Relaxed structures: TiPt3

Shear strain was applied to TiPt3 between [0001] and [11-20]. The strain is the decrease of the right angle between them, in hundredths of a radian. Only the atoms relaxed in the strained cells.

TiPt3 (P63/mmc), relaxed in r2SCAN (VASP):
{"group": "P6_3/mmc", "cell": {"a": 5.556, "c": 9.047}, "sites": [["Pt", "6g", 0, 0.5, 0], ["Pt", "6h", 0.1668, 0.3336, 0.75], ["Ti", "2a", 0, 0, 0], ["Ti", "2c", "1/3", "2/3", 0.25]]}

TiPt3 (P63/mmc), +1.12% shear strain between [0001] and [11-20], relaxed in r2SCAN (VASP):
{"group": "C2/c", "cell": {"a": 5.556, "b": 9.623, "c": 9.047, "beta": 90.64}, "sites": [["Pt", "4b", 0, 0.5, 0], ["Pt", "4c", 0.25, 0.25, 0], ["Pt", "4d", 0.25, 0.25, 0.5], ["Pt", "4e", 0, 0.1667, 0.25], ["Pt", "8f", 0.2498, 0.4165, 0.2505], ["Ti", "4a", 0, 0, 0], ["Ti", "4e", 0, 0.3334, 0.75]]}

TiPt3 (P63/mmc), +1.12% shear strain between [0001] and [11-20], relaxed in PBEsol (VASP):
{"group": "C2/c", "cell": {"a": 5.518, "b": 9.558, "c": 8.988, "beta": 90.64}, "sites": [["Pt", "4b", 0, 0.5, 0], ["Pt", "4c", 0.25, 0.25, 0], ["Pt", "4d", 0.25, 0.25, 0.5], ["Pt", "4e", 0, 0.1669, 0.25], ["Pt", "8f", 0.2496, 0.4165, 0.2504], ["Ti", "4a", 0, 0, 0], ["Ti", "4e", 0, 0.3334, 0.75]]}

TiPt3 (P63/mmc), +2.25% shear strain between [0001] and [11-20], relaxed in r2SCAN (VASP):
{"group": "C2/c", "cell": {"a": 5.556, "b": 9.623, "c": 9.048, "beta": 91.29}, "sites": [["Pt", "4b", 0, 0.5, 0], ["Pt", "4c", 0.25, 0.25, 0], ["Pt", "4d", 0.25, 0.25, 0.5], ["Pt", "4e", 0, 0.1666, 0.25], ["Pt", "8f", 0.2498, 0.4164, 0.251], ["Ti", "4a", 0, 0, 0], ["Ti", "4e", 0, 0.3335, 0.75]]}

TiPt3 (P63/mmc), +2.25% shear strain between [0001] and [11-20], relaxed in PBEsol (VASP):
{"group": "C2/c", "cell": {"a": 5.519, "b": 9.558, "c": 8.988, "beta": 91.29}, "sites": [["Pt", "4b", 0, 0.5, 0], ["Pt", "4c", 0.25, 0.25, 0], ["Pt", "4d", 0.25, 0.25, 0.5], ["Pt", "4e", 0, 0.1667, 0.25], ["Pt", "8f", 0.2496, 0.4163, 0.2509], ["Ti", "4a", 0, 0, 0], ["Ti", "4e", 0, 0.3335, 0.75]]}

TiPt3 (P63/mmc), +3.38% shear strain between [0001] and [11-20], relaxed in r2SCAN (VASP):
{"group": "C2/c", "cell": {"a": 5.557, "b": 9.623, "c": 9.049, "beta": 91.94}, "sites": [["Pt", "4b", 0, 0.5, 0], ["Pt", "4c", 0.25, 0.25, 0], ["Pt", "4d", 0.25, 0.25, 0.5], ["Pt", "4e", 0, 0.1662, 0.25], ["Pt", "8f", 0.2497, 0.4161, 0.2515], ["Ti", "4a", 0, 0, 0], ["Ti", "4e", 0, 0.3337, 0.75]]}

TiPt3 (P63/mmc), +3.38% shear strain between [0001] and [11-20], relaxed in PBEsol (VASP):
{"group": "C2/c", "cell": {"a": 5.519, "b": 9.558, "c": 8.989, "beta": 91.94}, "sites": [["Pt", "4b", 0, 0.5, 0], ["Pt", "4c", 0.25, 0.25, 0], ["Pt", "4d", 0.25, 0.25, 0.5], ["Pt", "4e", 0, 0.1664, 0.25], ["Pt", "8f", 0.2495, 0.4161, 0.2513], ["Ti", "4a", 0, 0, 0], ["Ti", "4e", 0, 0.3337, 0.75]]}
